Relaxed structures: In2Al3P5

One point defect at a time was put into In2Al3P5: Al vacancy (site 1 of 2); In-on-Al antisite (site 1 of 2); P vacancy (site 1 of 3). The perfect cell has 30 atoms. Its lattice was held, and the atoms relaxed.

In2Al3P5 (Cm), relaxed in PBEsol (VASP):
{"group": "Cm", "cell": {"a": 6.889, "b": 19.885, "c": 3.979, "beta": 125.28}, "sites": [["Al", "2a", 0.0022, 0.5, 0.0022], ["Al", "4b", 0.4989, 0.2009, 0.9989], ["In", "4b", 0.4997, 0.3971, 0.9998], ["P", "2a", 0.2333, 0.5, 0.7333], ["P", "4b", 0.2335, 0.2935, 0.7335], ["P", "4b", 0.2752, 0.1001, 0.7752]]}

A neutral Al vacancy (site 1 of 2) in In2Al3P5 (Cm), 30-atom cell, spin-polarized, relaxed in PBEsol (VASP):
29
Lattice="-3.9791 0 -5.6239 -7.9582 0 5.6239 -1.9896 9.9425 -2.812" pbc="T T T"
P -3.971 7.913 -4.392
P -7.953 7.956 -4.347
P -3.978 0.009 -4.156
P -3.989 4.079 -4.144
P -8.009 4.111 -4.004
Al -5.963 0.025 -2.805
Al -5.986 3.99 -2.799
In -9.957 7.813 -2.784
In -5.959 7.878 -2.791
In -1.992 7.875 -2.804
P -9.93 2.255 -1.7
P -5.955 2.001 -1.501
P -1.996 1.986 -1.538
P -9.943 5.637 -1.431
P -5.959 5.828 -1.284
P -2.007 5.808 -1.304
In -11.872 2.059 -0.071
In -8.014 2.131 0.003
Al -11.909 5.889 -0.049
Al -7.992 5.884 0.008
Al -11.944 9.935 -0.018
In -3.975 2.108 0.082
Al -3.991 5.907 0.076
P -7.97 7.966 1.233
P -7.968 0.008 1.466
P -3.972 0.003 1.509
P -7.894 4.114 1.595
Al -5.975 0.105 2.819
Al -9.942 3.983 2.787

A neutral In-on-Al antisite (site 1 of 2) in In2Al3P5 (Cm), 30-atom cell, relaxed in PBEsol (VASP):
30
Lattice="-3.9791 0 -5.6239 -7.9582 0 5.6239 -1.9896 9.9425 -2.812" pbc="T T T"
P -5.978 9.929 -6.917
In -4.004 2.029 -5.591
Al -3.997 5.975 -5.597
Al -7.964 9.936 -5.626
P -7.958 7.947 -4.355
P -3.992 7.97 -4.339
P -7.847 4.102 -4.208
P -3.982 4.112 -4.132
In -9.948 3.984 -2.814
Al -5.944 3.996 -2.805
Al -2.013 4 -2.81
In -9.945 7.935 -2.812
In -5.977 7.902 -2.797
P -1.973 1.991 -1.566
P -9.963 1.867 -1.47
P -5.968 1.991 -1.549
P -5.968 5.836 -1.311
P -1.977 5.852 -1.331
P -9.962 5.953 -1.253
In -7.951 2.015 0.002
In -3.959 2.024 -0.027
Al -7.959 5.968 0
Al -3.961 5.965 -0.02
Al -7.956 9.903 -0.011
P -7.946 7.939 1.276
P -8.067 4.1 1.415
P -7.948 0.003 1.518
P -3.98 0.006 1.505
Al -9.946 0 2.797
In -9.944 7.908 2.804

A neutral P vacancy (site 1 of 3) in In2Al3P5 (Cm), 30-atom cell, spin-polarized, relaxed in PBEsol (VASP):
29
Lattice="-3.9791 0 -5.6239 -7.9582 0 5.6239 -1.9896 9.9425 -2.812" pbc="T T T"
P -7.966 7.941 -4.371
P -4.015 7.939 -4.4
P -7.902 4.071 -4.156
P -4.053 4.092 -4.197
P -4.012 0.031 -4.126
Al -9.888 3.726 -2.884
Al -2.097 4.004 -2.904
Al -5.999 0.041 -2.775
Al -5.971 3.939 -2.774
In -5.991 7.878 -2.794
In -2.028 7.934 -2.838
In -9.96 7.958 -2.813
P -1.919 2.015 -1.637
P -10.053 5.734 -1.482
P -6.056 2.013 -1.422
P -2.025 5.832 -1.393
P -9.676 1.953 -1.341
P -6.031 5.787 -1.283
In -11.853 2.031 -0.076
In -3.933 2.036 -0.066
Al -8.113 5.842 -0.08
Al -11.976 5.937 -0.06
Al -11.923 9.939 -0.068
Al -4.007 5.924 -0.001
In -7.749 2.592 0.56
P -7.987 7.843 1.236
P -3.971 0.003 1.492
P -7.909 0.108 1.512
Al -5.934 0.003 2.868
